Relaxed structures: CV2

In CV2, one V atom in 18 was replaced by Fe, Zr or Bi. All runs used one cell of 27 atoms, in which the atoms and the lattice relaxed.

Fe substituting for V in CV2 (P-3m1), 1 in 18, relaxed in r2SCAN:
{"group": "R3m", "cell": {"a": 8.618, "c": 13.395}, "sites": [["C", "9b", 0.1098, 0.5549, 0.2228], ["C", "9b", 0.1105, 0.5553, 0.5555], ["C", "9b", 0.1108, 0.5554, 0.8893], ["Fe", "3a", 0, 0, 0.9651], ["V", "3a", 0, 0, 0.3079], ["V", "3a", 0, 0, 0.6398], ["V", "9b", 0.2216, 0.1108, 0.1365], ["V", "9b", 0.2218, 0.1109, 0.4713], ["V", "9b", 0.2219, 0.111, 0.8043], ["V", "18c", 0.0007, 0.3312, 0.9747]]}

Fe substituting for V in CV2 (P-3m1), 1 in 18, relaxed in PBEsol:
{"group": "R3m", "cell": {"a": 8.566, "c": 13.328}, "sites": [["C", "9b", 0.1098, 0.5549, 0.2227], ["C", "9b", 0.1107, 0.5553, 0.8895], ["C", "9b", 0.1107, 0.5553, 0.5555], ["Fe", "3a", 0, 0, 0.9648], ["V", "3a", 0, 0, 0.3079], ["V", "3a", 0, 0, 0.6395], ["V", "9b", 0.2211, 0.1105, 0.1368], ["V", "9b", 0.2216, 0.1108, 0.4716], ["V", "9b", 0.2219, 0.111, 0.8044], ["V", "18c", 0.0006, 0.3312, 0.9743]]}

Fe substituting for V in CV2 (P-3m1), 1 in 18, relaxed in r2SCAN+rVV10:
{"group": "R3m", "cell": {"a": 8.6, "c": 13.365}, "sites": [["C", "9b", 0.1097, 0.5549, 0.2228], ["C", "9b", 0.1105, 0.5552, 0.5554], ["C", "9b", 0.1108, 0.5554, 0.8894], ["Fe", "3a", 0, 0, 0.9654], ["V", "3a", 0, 0, 0.3082], ["V", "3a", 0, 0, 0.64], ["V", "9b", 0.2214, 0.1107, 0.1362], ["V", "9b", 0.2218, 0.1109, 0.4712], ["V", "9b", 0.2219, 0.111, 0.8041], ["V", "18c", 0.0007, 0.3311, 0.9749]]}

Zr substituting for V in CV2 (P-3m1), 1 in 18, relaxed in r2SCAN:
{"group": "R3m", "cell": {"a": 8.71, "c": 13.683}, "sites": [["C", "9b", 0.1044, 0.5522, 0.5537], ["C", "9b", 0.1106, 0.2212, 0.2228], ["C", "9b", 0.1106, 0.2213, 0.5536], ["V", "3a", 0, 0, 0.3074], ["V", "3a", 0, 0, 0.6369], ["V", "9b", 0.2202, 0.4404, 0.8087], ["V", "9b", 0.2209, 0.4418, 0.1358], ["V", "9b", 0.2221, 0.1111, 0.8038], ["V", "18c", 0.0051, 0.3355, 0.3058], ["Zr", "3a", 0, 0, 0.9853]]}

Zr substituting for V in CV2 (P-3m1), 1 in 18, relaxed in PBEsol:
{"group": "R3m", "cell": {"a": 8.657, "c": 13.596}, "sites": [["C", "9b", 0.105, 0.5525, 0.5544], ["C", "9b", 0.1105, 0.2211, 0.2226], ["C", "9b", 0.1106, 0.2212, 0.5534], ["V", "3a", 0, 0, 0.3069], ["V", "3a", 0, 0, 0.6364], ["V", "9b", 0.2201, 0.4403, 0.8088], ["V", "9b", 0.2207, 0.4415, 0.136], ["V", "9b", 0.2219, 0.111, 0.8043], ["V", "18c", 0.0054, 0.3357, 0.3055], ["Zr", "3a", 0, 0, 0.9861]]}

Zr substituting for V in CV2 (P-3m1), 1 in 18, relaxed in r2SCAN+rVV10:
{"group": "R3m", "cell": {"a": 8.692, "c": 13.647}, "sites": [["C", "9b", 0.1045, 0.5522, 0.5537], ["C", "9b", 0.1106, 0.2212, 0.2228], ["C", "9b", 0.1106, 0.2213, 0.5536], ["V", "3a", 0, 0, 0.3076], ["V", "3a", 0, 0, 0.6372], ["V", "9b", 0.2202, 0.4403, 0.8085], ["V", "9b", 0.2209, 0.4418, 0.1356], ["V", "9b", 0.2221, 0.111, 0.8036], ["V", "18c", 0.0051, 0.3355, 0.306], ["Zr", "3a", 0, 0, 0.9855]]}

Bi substituting for V in CV2 (P-3m1), 1 in 18, relaxed in r2SCAN:
{"group": "R3m", "cell": {"a": 8.704, "c": 13.827}, "sites": [["Bi", "3a", 0, 0, 0.0024], ["C", "9b", 0.1055, 0.5527, 0.5499], ["C", "9b", 0.1104, 0.5552, 0.2197], ["C", "9b", 0.1109, 0.2218, 0.2238], ["V", "3a", 0, 0, 0.3098], ["V", "3a", 0, 0, 0.6349], ["V", "9b", 0.2202, 0.4404, 0.8119], ["V", "9b", 0.2209, 0.1105, 0.8017], ["V", "9b", 0.2222, 0.4444, 0.1372], ["V", "18c", 0.0015, 0.3344, 0.3034]]}

Bi substituting for V in CV2 (P-3m1), 1 in 18, relaxed in PBEsol:
{"group": "R3m", "cell": {"a": 8.65, "c": 13.766}, "sites": [["Bi", "3a", 0, 0, 0.0028], ["C", "9b", 0.1063, 0.5532, 0.5504], ["C", "9b", 0.1105, 0.5552, 0.2194], ["C", "9b", 0.1109, 0.2218, 0.2238], ["V", "3a", 0, 0, 0.3092], ["V", "3a", 0, 0, 0.6343], ["V", "9b", 0.2202, 0.4404, 0.8121], ["V", "9b", 0.2206, 0.1103, 0.8019], ["V", "9b", 0.222, 0.4439, 0.1374], ["V", "18c", 0.0014, 0.3346, 0.3031]]}

Bi substituting for V in CV2 (P-3m1), 1 in 18, relaxed in r2SCAN+rVV10:
{"group": "R3m", "cell": {"a": 8.685, "c": 13.792}, "sites": [["Bi", "3a", 0, 0, 0.0023], ["C", "9b", 0.1057, 0.5529, 0.5499], ["C", "9b", 0.1104, 0.5552, 0.2197], ["C", "9b", 0.1109, 0.2218, 0.2238], ["V", "3a", 0, 0, 0.31], ["V", "3a", 0, 0, 0.6352], ["V", "9b", 0.2201, 0.4402, 0.8117], ["V", "9b", 0.221, 0.1105, 0.8014], ["V", "9b", 0.2221, 0.4443, 0.1369], ["V", "18c", 0.0014, 0.3344, 0.3037]]}
